Relaxed structures: MnAlGe

In MnAlGe, one Mn atom in 8 was replaced by Ti or Cu. All runs used one cell of 24 atoms, in which the atoms and the lattice relaxed.

Ti substituting for Mn in MnAlGe (P4/nmm), 1 in 8, spin-polarized, relaxed in r2SCAN:
{"group": "I-4m2", "cell": {"a": 7.751, "c": 12.123}, "sites": [["Al", "8i", 0, 0.2527, 0.3503], ["Al", "8i", 0, 0.2556, 0.8466], ["Ge", "8i", 0, 0.248, 0.6397], ["Ge", "8i", 0, 0.2484, 0.1434], ["Mn", "2b", 0, 0, 0.5], ["Mn", "4f", 0, 0.5, 0.0003], ["Mn", "8g", 0.2464, 0.2464, 0.5], ["Ti", "2a", 0, 0, 0]]}

Ti substituting for Mn in MnAlGe (P4/nmm), 1 in 8, spin-polarized, relaxed in PBEsol:
{"group": "I-4m2", "cell": {"a": 7.708, "c": 11.88}, "sites": [["Al", "8i", 0, 0.2514, 0.3537], ["Al", "8i", 0, 0.257, 0.8472], ["Ge", "8i", 0, 0.2481, 0.6352], ["Ge", "8i", 0, 0.2508, 0.1424], ["Mn", "2b", 0, 0, 0.5], ["Mn", "4f", 0, 0.5, 0.0009], ["Mn", "8g", 0.2498, 0.2498, 0.5], ["Ti", "2a", 0, 0, 0]]}

Ti substituting for Mn in MnAlGe (P4/nmm), 1 in 8, spin-polarized, relaxed in r2SCAN+rVV10:
{"group": "I-4m2", "cell": {"a": 7.725, "c": 12.1}, "sites": [["Al", "8i", 0, 0.2526, 0.3502], ["Al", "8i", 0, 0.2556, 0.8464], ["Ge", "8i", 0, 0.2479, 0.6396], ["Ge", "8i", 0, 0.2486, 0.1434], ["Mn", "2b", 0, 0, 0.5], ["Mn", "4f", 0, 0.5, 0.0003], ["Mn", "8g", 0.2465, 0.2465, 0.5], ["Ti", "2a", 0, 0, 0]]}

Cu substituting for Mn in MnAlGe (P4/nmm), 1 in 8, spin-polarized, relaxed in r2SCAN:
{"group": "I-4m2", "cell": {"a": 7.796, "c": 11.913}, "sites": [["Al", "8i", 0, 0.2489, 0.3507], ["Al", "8i", 0, 0.2498, 0.8506], ["Cu", "2a", 0, 0, 0], ["Ge", "8i", 0, 0.25, 0.6403], ["Ge", "8i", 0, 0.2519, 0.1404], ["Mn", "2b", 0, 0, 0.5], ["Mn", "4f", 0, 0.5, 0.5009], ["Mn", "8g", 0.2496, 0.2496, 0.5]]}

Cu substituting for Mn in MnAlGe (P4/nmm), 1 in 8, spin-polarized, relaxed in PBEsol:
{"group": "I-4m2", "cell": {"a": 7.725, "c": 11.631}, "sites": [["Al", "8i", 0, 0.2488, 0.3539], ["Al", "8i", 0, 0.252, 0.8526], ["Cu", "2a", 0, 0, 0], ["Ge", "8i", 0, 0.2503, 0.6359], ["Ge", "8i", 0, 0.254, 0.1384], ["Mn", "2b", 0, 0, 0.5], ["Mn", "4f", 0, 0.5, 0.0007], ["Mn", "8g", 0.2493, 0.2493, 0]]}

Cu substituting for Mn in MnAlGe (P4/nmm), 1 in 8, spin-polarized, relaxed in r2SCAN+rVV10:
{"group": "I-4m2", "cell": {"a": 7.763, "c": 11.893}, "sites": [["Al", "8i", 0, 0.249, 0.3506], ["Al", "8i", 0, 0.2497, 0.8503], ["Cu", "2a", 0, 0, 0], ["Ge", "8i", 0, 0.2501, 0.6402], ["Ge", "8i", 0, 0.2519, 0.1405], ["Mn", "2b", 0, 0, 0.5], ["Mn", "4f", 0, 0.5, 0.5008], ["Mn", "8g", 0.2498, 0.2498, 0.5]]}

Cu substituting for Mn in MnAlGe (P4/nmm), 1 in 8, spin-polarized, relaxed in HSE06 (doubtful):
{"group": "I-4m2", "cell": {"a": 8.09, "c": 12.013}, "sites": [["Al", "8i", 0, 0.2453, 0.8491], ["Al", "8i", 0, 0.2498, 0.347], ["Cu", "2a", 0, 0, 0], ["Ge", "8i", 0, 0.2482, 0.6409], ["Ge", "8i", 0, 0.2486, 0.1384], ["Mn", "2b", 0, 0, 0.5], ["Mn", "4f", 0, 0.5, 0.5027], ["Mn", "8g", 0.2492, 0.2492, 0]]}

Cu substituting for Mn in MnAlGe (P4/nmm), 1 in 8, spin-polarized, relaxed in HISS (doubtful):
{"group": "I-4m2", "cell": {"a": 8.175, "c": 12.092}, "sites": [["Al", "8i", 0, 0.241, 0.8468], ["Al", "8i", 0, 0.2463, 0.3441], ["Cu", "2a", 0, 0, 0], ["Ge", "8i", 0, 0.2469, 0.6415], ["Ge", "8i", 0, 0.2481, 0.1386], ["Mn", "2b", 0, 0, 0.5], ["Mn", "4f", 0, 0.5, 0.5037], ["Mn", "8g", 0.2488, 0.2488, 0]]}
